Crystal record: Ta3Ru2Ga (P4/mmm)

This crystal was derived from Ta3Ru2Al (P4/mmm; itself made from TaRu by substitution) by replacing Al by Ga.

PBEsol: plane-wave DFT, gave the structure
MACE-MPA-0: machine-learned potential, relaxed for itself

Computing times, on virtual CPUs of a shared Intel Xeon (Granite Rapids) server
Method | k-points | One run
PBEsol | 13×13×4 | 52 s on 1 CPU
r2SCAN | 13×13×4 | 73 s on 1 CPU
MACE-MPA-0 | n/a | under 1 s on 1 CPU
One run is the wall time to compute the 6-atom cell from scratch, at fixed geometry with those k-points, plus any analysis of its bands, orbitals and charges, which differs between methods.

The plasma energy is the unscreened one, from the bands' slopes on the Fermi surface, which was sampled on a fine grid of its own, and not on the k-mesh. It is not the plasmon's energy, which is shifted by transitions between bands. Among metals that have been measured, Drude fits to optical data mostly come within 10% of such values for simple and noble metals. They are up to about 40% lower for transition metals and their compounds, and lower still for strongly correlated ones. The mean over directions is a root mean square, and can be far from the value in any one direction: here the values in the basal plane and along c differ by a factor of up to 1.7. Spin-orbit coupling can matter with Ta: in tests on metals with 5d elements, it lowered the plasma energy by 5% typically and 17% at most. The resistivity is only the part that phonons cause in a perfect, ordered crystal, by the Boltzmann equation with harmonic phonons and no thermal expansion. In tests, half of 39 compounds measured 1.2 to 2 times PBEsol's, in part from their defects. A third measured more, carbides often several times as much, and a few somewhat less. Spin-orbit coupling is left out, and can matter with Ta: in tests with Ta, W, Re, Ir and Pt, leaving it out put the resistivity 4 to 36% low. The mean over directions is the inverse of the mean conductivity, and is near a polycrystal's value.

Property | Method and value
Formation energy (eV/atom) | PBEsol gives −0.230, MACE-MPA-0 gives −0.253
Volume per atom (Å³) | PBEsol gives 15.86, MACE-MPA-0 gives 16.38
Resistivity from phonons at 300 K (mean over directions), in μΩ cm | PBEsol gives 50.7
Drude plasma energy (mean over directions), in eV | PBEsol gives 4.21

It has no band gap in PBEsol, and the states at the Fermi level are mainly Ta d and Ru d.

At 0 K, PBEsol finds no imaginary vibration in a supercell of 108 atoms.

The crystal is tetragonal (P4/mmm). Its primitive cell in fractional coordinates:
a, b, c = 2.967, 2.967, 10.811 Å; α, β, γ = 90°, 90°, 90°
Ga 0 0 0.5
Ru 0 0 0.8519
Ru 0 0 0.1481
Ta 0.5 0.5 0
Ta 0.5 0.5 0.3192
Ta 0.5 0.5 0.6808